Relaxed structures: Cd3S2Te

Films of Cd3S2Te with (11-20) faces were cut to different thicknesses. Each has the bulk's composition, and bare surfaces. Indices refer to the conventional cell of the ordered crystal (P3m1). The in-plane lattice was held at the bulk's, and all atoms relaxed.

Cd3S2Te (P3m1), relaxed in HSE06:
{"group": "P3m1", "cell": {"a": 4.314, "c": 10.62}, "sites": [["Cd", "1a", 0, 0, 0.0218], ["Cd", "1b", "1/3", "2/3", 0.3335], ["Cd", "1c", "2/3", "1/3", 0.6425], ["S", "1b", "1/3", "2/3", 0.0931], ["S", "1c", "2/3", "1/3", 0.4039], ["Te", "1a", 0, 0, 0.7552]]}

Cd3S2Te (P3m1), relaxed in r2SCAN+rVV10:
{"group": "P3m1", "cell": {"a": 4.288, "c": 10.543}, "sites": [["Cd", "1a", 0, 0, 0.0227], ["Cd", "1b", "1/3", "2/3", 0.334], ["Cd", "1c", "2/3", "1/3", 0.6418], ["S", "1b", "1/3", "2/3", 0.093], ["S", "1c", "2/3", "1/3", 0.4027], ["Te", "1a", 0, 0, 0.7558]]}

The (11-20) surface of Cd3S2Te (P3m1), 4.3 Å film, relaxed in HSE06:
12
Lattice="10.6208 0 0 0 7.4723 0 0 0 15.1331" pbc="T T F"
Te 2.54 3.917 5.985
S 9.559 1.363 6.503
S 6.083 6.489 6.48
Cd 0.061 3.484 7.149
Cd 3.744 6.091 7.225
Cd 7.221 1.073 7.264
Cd 3.744 2.355 7.908
Cd 7.221 4.809 7.87
Cd 0.061 7.22 7.984
S 9.559 5.099 8.63
S 6.083 2.753 8.653
Te 2.54 0.181 9.148

The (11-20) surface of Cd3S2Te (P3m1), 4.3 Å film, relaxed in PBEsol:
12
Lattice="10.5155 0 0 0 7.3886 0 0 0 15.1331" pbc="T T F"
Te 2.51 3.877 5.988
S 9.462 1.351 6.48
S 6.026 6.412 6.458
Cd 0.058 3.449 7.169
Cd 3.713 6.02 7.244
Cd 7.149 1.058 7.278
Cd 3.713 2.325 7.889
Cd 7.149 4.753 7.855
Cd 0.058 7.143 7.964
S 6.026 2.718 8.675
S 9.462 5.045 8.654
Te 2.51 0.182 9.145

The (11-20) surface of Cd3S2Te (P3m1), 4.3 Å film, relaxed in r2SCAN:
12
Lattice="10.5981 0 0 0 7.4668 0 0 0 15.1331" pbc="T T F"
Te 2.534 3.917 5.974
S 9.537 1.364 6.492
S 6.067 6.49 6.468
Cd 0.065 3.479 7.162
Cd 3.736 6.078 7.243
Cd 7.206 1.071 7.28
Cd 3.736 2.345 7.891
Cd 7.206 4.805 7.853
Cd 0.065 7.213 7.971
S 9.537 5.098 8.641
S 6.067 2.757 8.665
Te 2.534 0.184 9.159

The (11-20) surface of Cd3S2Te (P3m1), 4.3 Å film, relaxed in r2SCAN+rVV10:
12
Lattice="10.5427 0 0 0 7.4269 0 0 0 15.1331" pbc="T T F"
Te 2.521 3.896 5.966
S 9.489 1.354 6.476
S 6.035 6.457 6.452
Cd 0.067 3.459 7.17
Cd 3.715 6.047 7.246
Cd 7.167 1.069 7.285
Cd 7.167 4.782 7.849
Cd 3.715 2.333 7.887
Cd 0.067 7.173 7.964
S 6.035 2.743 8.681
S 9.489 5.067 8.657
Te 2.521 0.182 9.167

The (11-20) surface of Cd3S2Te (P3m1), 6.4 Å film, relaxed in HSE06:
18
Lattice="10.6208 0 0 0 7.4723 0 0 0 17.2661" pbc="T T F"
Te 2.649 3.653 6.069
S 9.577 1.334 6.503
S 6.29 6.304 6.479
Cd 3.857 6.021 6.75
Cd 0.014 3.544 6.907
Cd 7.165 1.091 6.953
Te 2.541 0.108 8.633
Cd 10.321 0.129 8.633
S 6.119 2.679 8.633
Cd 3.524 2.754 8.633
Cd 7.024 5.12 8.633
S 9.611 5.093 8.633
Cd 7.165 1.091 10.313
Cd 0.014 3.544 10.359
Cd 3.857 6.021 10.516
S 9.577 1.334 10.763
S 6.29 6.304 10.787
Te 2.649 3.653 11.198

The (11-20) surface of Cd3S2Te (P3m1), 6.4 Å film, relaxed in PBEsol:
18
Lattice="10.5155 0 0 0 7.3886 0 0 0 17.2661" pbc="T T F"
Te 2.623 3.605 6.08
S 9.487 1.311 6.498
S 6.238 6.218 6.475
Cd 3.827 5.941 6.81
Cd 7.101 1.065 7.008
Cd 0.023 3.497 6.96
Te 2.502 0.13 8.633
Cd 10.202 0.147 8.633
S 6.045 2.665 8.633
Cd 3.476 2.757 8.633
Cd 6.941 5.078 8.633
S 9.503 5.056 8.633
Cd 7.101 1.065 10.259
Cd 0.023 3.497 10.306
Cd 3.827 5.941 10.456
S 9.487 1.311 10.768
S 6.238 6.218 10.791
Te 2.623 3.605 11.186

The (11-20) surface of Cd3S2Te (P3m1), 6.4 Å film, relaxed in r2SCAN:
18
Lattice="10.5981 0 0 0 7.4668 0 0 0 17.2661" pbc="T T F"
Te 2.647 3.646 6.057
S 9.556 1.333 6.495
S 6.285 6.293 6.47
Cd 3.855 6.005 6.773
Cd 0.022 3.535 6.928
Cd 7.148 1.085 6.977
Te 2.53 0.115 8.633
Cd 10.286 0.138 8.633
S 6.095 2.69 8.633
Cd 3.501 2.772 8.633
Cd 7.005 5.124 8.633
S 9.588 5.099 8.633
Cd 7.148 1.085 10.289
Cd 0.022 3.535 10.339
Cd 3.855 6.005 10.493
S 9.556 1.333 10.771
S 6.285 6.293 10.796
Te 2.647 3.646 11.209

The (11-20) surface of Cd3S2Te (P3m1), 6.4 Å film, relaxed in r2SCAN+rVV10:
18
Lattice="10.5427 0 0 0 7.4269 0 0 0 17.2661" pbc="T T F"
Te 2.639 3.616 6.055
S 9.508 1.322 6.49
S 6.26 6.253 6.464
Cd 3.836 5.97 6.782
Cd 0.025 3.519 6.935
Cd 7.106 1.083 6.984
Te 2.514 0.115 8.633
Cd 10.226 0.146 8.633
S 6.056 2.681 8.633
Cd 3.471 2.769 8.633
Cd 6.964 5.104 8.633
S 9.538 5.075 8.633
Cd 7.106 1.083 10.282
Cd 0.025 3.519 10.331
Cd 3.836 5.97 10.484
S 9.508 1.322 10.776
S 6.26 6.253 10.802
Te 2.639 3.616 11.211

The (11-20) surface of Cd3S2Te (P3m1), 8.5 Å film, relaxed in HSE06:
24
Lattice="10.6208 0 0 0 7.4723 0 0 0 19.3992" pbc="T T F"
Te 2.598 3.699 5.914
S 9.601 1.325 6.517
S 6.276 6.31 6.47
Cd 3.85 5.973 6.818
Cd 0.061 3.508 7.045
Cd 7.222 1.037 7.101
Cd 3.643 2.655 8.304
Cd 10.387 0.035 8.52
Cd 7.029 5.06 8.517
Te 2.591 0.08 8.697
S 6.179 2.63 8.72
S 9.597 5.05 8.71
S 9.597 1.314 10.69
Te 2.591 3.816 10.702
S 6.179 6.367 10.679
Cd 7.029 1.324 10.882
Cd 10.387 3.771 10.879
Cd 3.643 6.391 11.095
Cd 7.222 4.773 12.298
Cd 0.061 7.244 12.355
Cd 3.85 2.237 12.581
S 6.276 2.574 12.929
S 9.601 5.061 12.882
Te 2.598 7.435 13.485

The (11-20) surface of Cd3S2Te (P3m1), 8.5 Å film, relaxed in PBEsol:
24
Lattice="10.5155 0 0 0 7.3886 0 0 0 19.3992" pbc="T T F"
Te 2.562 3.663 5.927
S 9.513 1.302 6.526
S 6.22 6.229 6.48
Cd 3.821 5.886 6.899
Cd 0.071 3.458 7.11
Cd 7.164 1.005 7.173
Cd 3.604 2.641 8.294
Cd 10.281 0.043 8.533
Cd 6.95 5.01 8.53
Te 2.562 0.094 8.73
S 6.109 2.607 8.742
S 9.493 5.004 8.731
S 9.493 1.31 10.668
Te 2.562 3.788 10.669
S 6.109 6.302 10.657
Cd 6.95 1.316 10.869
Cd 10.281 3.738 10.866
Cd 3.604 6.336 11.105
Cd 7.164 4.699 12.226
Cd 0.071 7.152 12.289
Cd 3.821 2.191 12.5
S 6.22 2.534 12.92
S 9.513 4.996 12.873
Te 2.562 7.358 13.472

The (11-20) surface of Cd3S2Te (P3m1), 8.5 Å film, relaxed in r2SCAN:
24
Lattice="10.5981 0 0 0 7.4668 0 0 0 19.3992" pbc="T T F"
Te 2.591 3.699 5.899
S 9.581 1.323 6.511
S 6.269 6.301 6.461
Cd 3.849 5.953 6.849
Cd 7.21 1.024 7.136
Cd 0.073 3.495 7.073
Cd 3.63 2.666 8.293
Cd 10.358 0.036 8.518
Cd 7.009 5.061 8.517
Te 2.583 0.088 8.704
S 6.161 2.636 8.733
S 9.573 5.05 8.718
S 9.573 1.317 10.681
Te 2.583 3.822 10.695
S 6.161 6.37 10.666
Cd 7.009 1.328 10.882
Cd 10.358 3.77 10.881
Cd 3.63 6.4 11.107
Cd 7.21 4.757 12.263
Cd 0.073 7.229 12.326
Cd 3.849 2.22 12.551
S 6.269 2.568 12.939
S 9.581 5.057 12.888
Te 2.591 7.432 13.5

The (11-20) surface of Cd3S2Te (P3m1), 8.5 Å film, relaxed in r2SCAN+rVV10:
24
Lattice="10.5427 0 0 0 7.4269 0 0 0 19.3992" pbc="T T F"
Te 2.578 3.677 5.898
S 9.534 1.314 6.506
S 6.24 6.263 6.456
Cd 3.828 5.918 6.872
Cd 0.079 3.475 7.095
Cd 7.173 1.017 7.155
Cd 3.609 2.658 8.286
Cd 10.302 0.037 8.516
Cd 6.969 5.037 8.516
Te 2.569 0.092 8.719
S 6.126 2.624 8.747
S 9.521 5.024 8.731
S 9.521 1.311 10.668
Te 2.569 3.805 10.68
S 6.126 6.337 10.652
Cd 6.969 1.323 10.883
Cd 10.302 3.751 10.884
Cd 3.609 6.371 11.113
Cd 7.173 4.73 12.245
Cd 0.079 7.188 12.304
Cd 3.828 2.205 12.527
S 6.24 2.55 12.943
S 9.534 5.027 12.893
Te 2.578 7.39 13.501

The (11-20) surface of Cd3S2Te (P3m1), 10.7 Å film, relaxed in HSE06:
30
Lattice="10.6208 0 0 0 7.4723 0 0 0 21.5323" pbc="T T F"
Te 2.619 3.633 5.893
S 6.332 6.267 6.498
S 9.622 1.31 6.569
Cd 3.897 5.92 6.686
Cd 0.08 3.508 7.015
Cd 7.234 1.021 7.081
Cd 3.615 2.641 8.345
Te 2.583 0.048 8.506
Cd 10.371 0.06 8.632
Cd 7.047 5.066 8.607
S 6.164 2.632 8.677
S 9.618 5.052 8.684
Cd 6.969 1.348 10.766
S 9.553 1.308 10.766
Te 2.61 3.75 10.766
Cd 10.389 3.765 10.766
Cd 3.732 6.331 10.766
S 6.281 6.322 10.766
S 9.618 5.052 12.848
Cd 10.371 0.06 12.9
S 6.164 2.632 12.855
Cd 7.047 5.066 12.925
Te 2.583 0.048 13.026
Cd 3.615 2.641 13.187
Cd 7.234 1.021 14.452
Cd 0.08 3.508 14.517
Cd 3.897 5.92 14.846
S 9.622 1.31 14.963
S 6.332 6.267 15.034
Te 2.619 3.633 15.639

The (11-20) surface of Cd3S2Te (P3m1), 10.7 Å film, relaxed in PBEsol:
30
Lattice="10.5155 0 0 0 7.3886 0 0 0 21.5323" pbc="T T F"
Te 2.588 3.585 5.924
S 6.284 6.185 6.519
S 9.534 1.285 6.591
Cd 3.872 5.829 6.771
Cd 0.094 3.456 7.093
Cd 7.173 0.994 7.166
Cd 3.571 2.629 8.36
Te 2.549 0.057 8.533
Cd 6.972 5.017 8.63
Cd 10.26 0.068 8.659
S 6.092 2.615 8.706
S 9.517 5.006 8.712
Cd 6.889 1.339 10.766
S 9.449 1.301 10.766
Te 2.582 3.711 10.766
Cd 10.286 3.726 10.766
Cd 3.697 6.268 10.766
S 6.221 6.254 10.766
S 6.092 2.615 12.827
S 9.517 5.006 12.82
Cd 10.26 0.068 12.873
Cd 6.972 5.017 12.902
Te 2.549 0.057 12.999
Cd 3.571 2.629 13.172
Cd 7.173 0.994 14.367
Cd 0.094 3.456 14.439
Cd 3.872 5.829 14.762
S 9.534 1.285 14.942
S 6.284 6.185 15.013
Te 2.588 3.585 15.609

The (11-20) surface of Cd3S2Te (P3m1), 10.7 Å film, relaxed in r2SCAN:
30
Lattice="10.5981 0 0 0 7.4668 0 0 0 21.5323" pbc="T T F"
Te 2.615 3.626 5.878
S 6.33 6.256 6.493
S 9.604 1.308 6.568
Cd 3.9 5.896 6.711
Cd 0.095 3.497 7.042
Cd 7.222 1.01 7.115
Cd 3.598 2.65 8.336
Te 2.574 0.05 8.504
Cd 10.342 0.063 8.639
Cd 7.029 5.067 8.612
S 6.143 2.641 8.683
S 9.596 5.053 8.69
S 9.524 1.312 10.766
Cd 6.942 1.355 10.766
Te 2.603 3.749 10.766
Cd 10.363 3.762 10.766
Cd 3.722 6.334 10.766
S 6.271 6.324 10.766
S 6.143 2.641 12.849
S 9.596 5.053 12.843
Cd 10.342 0.063 12.893
Cd 7.029 5.067 12.92
Te 2.574 0.05 13.028
Cd 3.598 2.65 13.196
Cd 7.222 1.01 14.417
Cd 0.095 3.497 14.49
Cd 3.9 5.896 14.821
S 9.604 1.308 14.964
S 6.33 6.256 15.039
Te 2.615 3.626 15.655

The (11-20) surface of Cd3S2Te (P3m1), 10.7 Å film, relaxed in r2SCAN+rVV10:
30
Lattice="10.5427 0 0 0 7.4269 0 0 0 21.5323" pbc="T T F"
Te 2.605 3.597 5.881
S 6.304 6.217 6.495
S 9.559 1.295 6.574
Cd 3.881 5.858 6.731
Cd 7.184 1.005 7.135
Cd 0.102 3.477 7.064
Cd 3.571 2.642 8.341
Te 2.559 0.049 8.516
Cd 6.99 5.044 8.618
Cd 10.284 0.068 8.651
S 6.105 2.632 8.693
S 9.546 5.03 8.699
S 9.468 1.309 10.766
Cd 6.896 1.353 10.766
Te 2.587 3.727 10.766
Cd 10.305 3.745 10.766
Cd 3.708 6.3 10.766
S 6.245 6.29 10.766
S 6.105 2.632 12.839
S 9.546 5.03 12.834
Cd 10.284 0.068 12.881
Cd 6.99 5.044 12.914
Te 2.559 0.049 13.016
Cd 3.571 2.642 13.191
Cd 7.184 1.005 14.397
Cd 0.102 3.477 14.469
Cd 3.881 5.858 14.801
S 9.559 1.295 14.959
S 6.304 6.217 15.038
Te 2.605 3.597 15.651
